Relaxed structures: La5Ag2In

One point defect at a time was put into La5Ag2In: La vacancy (14-fold site); Ag-on-La antisite (14-fold site). The perfect cell has 32 atoms. Its lattice was held, and the atoms relaxed.

La5Ag2In (I4/mcm), relaxed in r2SCAN+D4:
{"group": "I4/mcm", "cell": {"a": 8.55, "c": 13.544}, "sites": [["Ag", "8h", 0.129, 0.371, 0.5], ["In", "4a", 0, 0, 0.25], ["La", "4c", 0, 0, 0], ["La", "16l", 0.1585, 0.3415, 0.1501]]}

A neutral La vacancy (14-fold site) in La5Ag2In (I4/mcm), 32-atom cell, relaxed in r2SCAN:
{"group": "P4/m", "cell": {"a": 8.586, "c": 13.619}, "sites": [["Ag", "4j", 0.1357, 0.612, 0], ["Ag", "4k", 0.1276, 0.367, 0.5], ["In", "2g", 0, 0, 0.2565], ["In", "2h", 0.5, 0.5, 0.2452], ["La", "1b", 0, 0, 0.5], ["La", "1c", 0.5, 0.5, 0], ["La", "1d", 0.5, 0.5, 0.5], ["La", "8l", 0.1487, 0.3216, 0.1455], ["La", "8l", 0.1624, 0.6498, 0.3487]]}

A neutral La vacancy (14-fold site) in La5Ag2In (I4/mcm), 32-atom cell, relaxed in PBEsol:
{"group": "P4/m", "cell": {"a": 8.455, "c": 13.16}, "sites": [["Ag", "4j", 0.1336, 0.6127, 0], ["Ag", "4k", 0.1254, 0.3692, 0.5], ["In", "2g", 0, 0, 0.2543], ["In", "2h", 0.5, 0.5, 0.2451], ["La", "1b", 0, 0, 0.5], ["La", "1c", 0.5, 0.5, 0], ["La", "1d", 0.5, 0.5, 0.5], ["La", "8l", 0.1512, 0.3211, 0.1465], ["La", "8l", 0.1638, 0.6527, 0.3474]]}

A neutral La vacancy (14-fold site) in La5Ag2In (I4/mcm), 32-atom cell, relaxed in r2SCAN+D4:
{"group": "P4/m", "cell": {"a": 8.55, "c": 13.544}, "sites": [["Ag", "4j", 0.1356, 0.6126, 0], ["Ag", "4k", 0.1277, 0.367, 0.5], ["In", "2g", 0, 0, 0.2562], ["In", "2h", 0.5, 0.5, 0.2451], ["La", "1b", 0, 0, 0.5], ["La", "1c", 0.5, 0.5, 0], ["La", "1d", 0.5, 0.5, 0.5], ["La", "8l", 0.1491, 0.3214, 0.1459], ["La", "8l", 0.1625, 0.6501, 0.348]]}

A neutral Ag-on-La antisite (14-fold site) in La5Ag2In (I4/mcm), 32-atom cell, relaxed in r2SCAN:
{"group": "P4/m", "cell": {"a": 8.586, "c": 13.619}, "sites": [["Ag", "1a", 0, 0, 0], ["Ag", "4j", 0.1327, 0.6172, 0], ["Ag", "4k", 0.1279, 0.3657, 0.5], ["In", "2g", 0, 0, 0.2554], ["In", "2h", 0.5, 0.5, 0.2446], ["La", "1b", 0, 0, 0.5], ["La", "1c", 0.5, 0.5, 0], ["La", "1d", 0.5, 0.5, 0.5], ["La", "8l", 0.1478, 0.316, 0.1426], ["La", "8l", 0.1624, 0.6476, 0.3483]]}

A neutral Ag-on-La antisite (14-fold site) in La5Ag2In (I4/mcm), 32-atom cell, relaxed in PBEsol:
{"group": "P4/m", "cell": {"a": 8.455, "c": 13.16}, "sites": [["Ag", "1a", 0, 0, 0], ["Ag", "4j", 0.1305, 0.6194, 0], ["Ag", "4k", 0.1254, 0.3682, 0.5], ["In", "2g", 0, 0, 0.2503], ["In", "2h", 0.5, 0.5, 0.2448], ["La", "1b", 0, 0, 0.5], ["La", "1c", 0.5, 0.5, 0], ["La", "1d", 0.5, 0.5, 0.5], ["La", "8l", 0.1509, 0.3186, 0.1446], ["La", "8l", 0.1637, 0.6513, 0.3471]]}

A neutral Ag-on-La antisite (14-fold site) in La5Ag2In (I4/mcm), 32-atom cell, relaxed in r2SCAN+D4:
{"group": "P4/m", "cell": {"a": 8.55, "c": 13.544}, "sites": [["Ag", "1a", 0, 0, 0], ["Ag", "4j", 0.1325, 0.6181, 0], ["Ag", "4k", 0.128, 0.3656, 0.5], ["In", "2g", 0, 0, 0.2548], ["In", "2h", 0.5, 0.5, 0.2445], ["La", "1b", 0, 0, 0.5], ["La", "1c", 0.5, 0.5, 0], ["La", "1d", 0.5, 0.5, 0.5], ["La", "8l", 0.1484, 0.3168, 0.1433], ["La", "8l", 0.1625, 0.648, 0.3477]]}
